Crystal record: CsRbMnHgF6 (F-43m)

CsRbMnHgF6 was derived from Rb2MoHgF6 (Fm-3m) by replacing Mo by Mn, then replacing 50% of the Rb by Cs in an ordered pattern.

Method
PBEsol: plane-wave DFT (Quantum ESPRESSO), gave the structure
PBEsol+U: local-orbital DFT (SIESTA; U = 3.5 eV on Mn 3d), relaxed for itself
PET-OMat-S: machine-learned potential, relaxed for itself
r2SCAN: meta-GGA DFT (VASP), at the PBEsol geometry

Computing times, on virtual CPUs of a shared server
Method | k-points | One run
PBEsol (Quantum ESPRESSO) | 5×5×5 | 3 min on 4 CPUs
PBEsol+U (SIESTA) | 5×5×5 | not given
r2SCAN (VASP) | 5×5×5 | not given
PET-OMat-S | n/a | under 1 s on 1 CPU
One run is the wall time to compute the 10-atom cell from scratch, at fixed geometry with those k-points, plus any analysis of its bands, orbitals and charges, which differs between methods.

Spin-orbit coupling is left out of the properties listed below, though the crystal holds Hg. The formation energy's elemental references include antiferromagnetic fcc Mn. The spins were started parallel, and another order may lie lower.

Structure
The crystal is cubic (F-43m). Its primitive cell in POSCAR format:
CsRbMnHgF6
1.0
0 4.6232 4.6232
4.6232 0 4.6232
4.6232 4.6232 0
F Cs Rb Mn Hg
6 1 1 1 1
Direct
0.8027 0.1973 0.1973
0.1973 0.1973 0.8027
0.1973 0.8027 0.8027
0.1973 0.8027 0.1973
0.8027 0.1973 0.8027
0.8027 0.8027 0.1973
0.75 0.75 0.75
0.25 0.25 0.25
0 0 0
0.5 0.5 0.5

Mn has 6 F at 1.82 Å; Hg has 6 F at 2.80 Å.

Properties
Band gap (eV): PBEsol gives 1.30, PBEsol+U gives 0.90, r2SCAN gives 1.14
Formation energy (eV/atom): PBEsol gives −2.366
Spin moment per atom (μB): PBEsol gives 0.30, PBEsol+U gives 0.50, r2SCAN gives 0.30
Volume per atom (Å³): PBEsol gives 19.76, PET-OMat-S gives 18.17

In PBEsol the conduction edge is mainly Mn d and F p. PBE in the program GPAW disagrees on the volume per atom, giving 21.66 Å³.

Stability
At 0 K, PBEsol finds it unstable against strain.